Crystal record: Ba2InNbO6 (Amm2)

This crystal was derived from Pb2InNbO6 (Amm2; itself made from PbZrO3 by substitution) by replacing Pb by Ba.

Method
The geometry is from PBE (VASP, 520 eV cutoff) under symmetry constraints. Single-point runs followed with the hybrid HSE06@PBE (GPAW). Values from the machine-learned potential SevenNet-0 follow a separate relaxation.

Computing times, on virtual CPUs of a shared server
Method | k-points | One run
PBE (VASP) | 3×6×6 | not given
TPSS (VASP) | 3×6×6 | not given
HSE06@PBE (GPAW) | 2×4×4 | 3.5 min on 4 CPUs
SevenNet-0 | n/a | under 1 s on 1 CPU
One run is the wall time to compute the 10-atom cell from scratch, at fixed geometry with those k-points, plus any analysis of its bands, orbitals and charges, which differs between methods.

In PBE, the conduction edge lies off the points of symmetry and was only roughly located, which at times puts the electron mass 10% or more off.

Structure
Orthorhombic, Amm2 (No. 38), with a = 8.426 Å, b = 5.988 Å, c = 6.029 Å
O 4d (0, 0.240, 0.281), 4c (0.227, 0, 0.542), 4e (1/2, 0.249, 0.271)
Nb 2a (0, 0, 0.485)
In 2b (1/2, 0, 0.521)
Ba 4c (0.268, 0, 0.009)

Nb has 6 O at 1.89 to 2.37 Å; In has 6 O at 2.12 to 2.31 Å.

Properties
Property | Method and value
Band gap (eV) | PBE gives 1.83, HSE06@PBE gives 3.48
Formation energy (eV/atom) | PBE gives −2.566, SevenNet-0 gives −2.553
Volume per atom (Å³) | PBE gives 15.21, SevenNet-0 gives 15.28
Bulk modulus (GPa) | SevenNet-0 gives 100
Harmonic-mean electron mass (m_e) | PBE gives 2.428

In PBE the gap is indirect; the valence edge is mainly O p; the conduction edge is mainly Nb d.

Stability
At 0 K, SevenNet-0 finds a vibration that is very soft or unstable.